Relaxed structures: GeSi4

In GeSi4, a fraction x of the Ge atoms was replaced by Sn. Every composition used one cell of 10 atoms with 2 of these sites, and the atoms and the lattice relaxed.

GeSi4 (C2/m), relaxed in N12 (VASP):
{"group": "C2/m", "cell": {"a": 12.697, "b": 3.83, "c": 9.376, "beta": 119.5}, "sites": [["Ge", "4i", 0.101, 0, 0.2761], ["Si", "4i", 0.0024, 0.5, 0.8783], ["Si", "4i", 0.0999, 0, 0.5295], ["Si", "4i", 0.1966, 0.5, 0.6768], ["Si", "4i", 0.2002, 0.5, 0.9269]]}

GeSi4 (C2/m), relaxed in LDA (CP2K):
{"group": "C2/m", "cell": {"a": 12.721, "b": 3.839, "c": 9.394, "beta": 119.52}, "sites": [["Ge", "4i", 0.1006, 0, 0.2756], ["Si", "4i", 0.0016, 0.5, 0.8773], ["Si", "4i", 0.1, 0, 0.5281], ["Si", "4i", 0.1977, 0.5, 0.6762], ["Si", "4i", 0.2001, 0.5, 0.9263]]}

SnGeSi8 (Cm), relaxed in PBEsol (our DFT code):
{"group": "Cm", "cell": {"a": 13.03, "b": 3.93, "c": 9.632, "beta": 119.41}, "sites": [["Ge", "2a", 0.1033, 0, 0.2801], ["Si", "2a", 0.0017, 0.5, 0.1318], ["Si", "2a", 0.013, 0.5, 0.8971], ["Si", "2a", 0.0964, 0, 0.5256], ["Si", "2a", 0.1853, 0.5, 0.6737], ["Si", "2a", 0.2033, 0.5, 0.9293], ["Si", "2a", 0.2999, 0, 0.3141], ["Si", "2a", 0.3021, 0, 0.0704], ["Si", "2a", 0.3967, 0.5, 0.4546], ["Sn", "2a", 0.3983, 0.5, 0.7234]]}

SnGeSi8 (Cm), relaxed in N12 (VASP):
{"group": "Cm", "cell": {"a": 12.892, "b": 3.885, "c": 9.531, "beta": 119.38}, "sites": [["Ge", "2a", 0.3967, 0.5, 0.7198], ["Si", "2a", 0.1032, 0, 0.5464], ["Si", "2a", 0.198, 0.5, 0.9298], ["Si", "2a", 0.1993, 0.5, 0.6861], ["Si", "2a", 0.2967, 0, 0.0704], ["Si", "2a", 0.3154, 0, 0.3259], ["Si", "2a", 0.4037, 0.5, 0.4734], ["Si", "2a", 0.4862, 0, 0.1021], ["Si", "2a", 0.499, 0, 0.8692], ["Sn", "2a", 0.1019, 0, 0.2769]]}

SnGeSi8 (Cm), relaxed in LDA (CP2K):
{"group": "Cm", "cell": {"a": 12.907, "b": 3.895, "c": 9.539, "beta": 119.44}, "sites": [["Ge", "2a", 0.3971, 0.5, 0.7205], ["Si", "2a", 0.1031, 0, 0.5441], ["Si", "2a", 0.198, 0.5, 0.9292], ["Si", "2a", 0.2002, 0.5, 0.6851], ["Si", "2a", 0.297, 0, 0.071], ["Si", "2a", 0.3138, 0, 0.3264], ["Si", "2a", 0.4034, 0.5, 0.4748], ["Si", "2a", 0.4879, 0, 0.1044], ["Si", "2a", 0.4983, 0, 0.8685], ["Sn", "2a", 0.1013, 0, 0.2761]]}

SnSi4 (C2/m), relaxed in LDA (CP2K):
{"group": "C2/m", "cell": {"a": 13.114, "b": 3.951, "c": 9.69, "beta": 119.49}, "sites": [["Si", "4i", 0.0084, 0.5, 0.8863], ["Si", "4i", 0.0993, 0, 0.5405], ["Si", "4i", 0.1889, 0.5, 0.6826], ["Si", "4i", 0.2008, 0.5, 0.9319], ["Sn", "4i", 0.1039, 0, 0.2799]]}
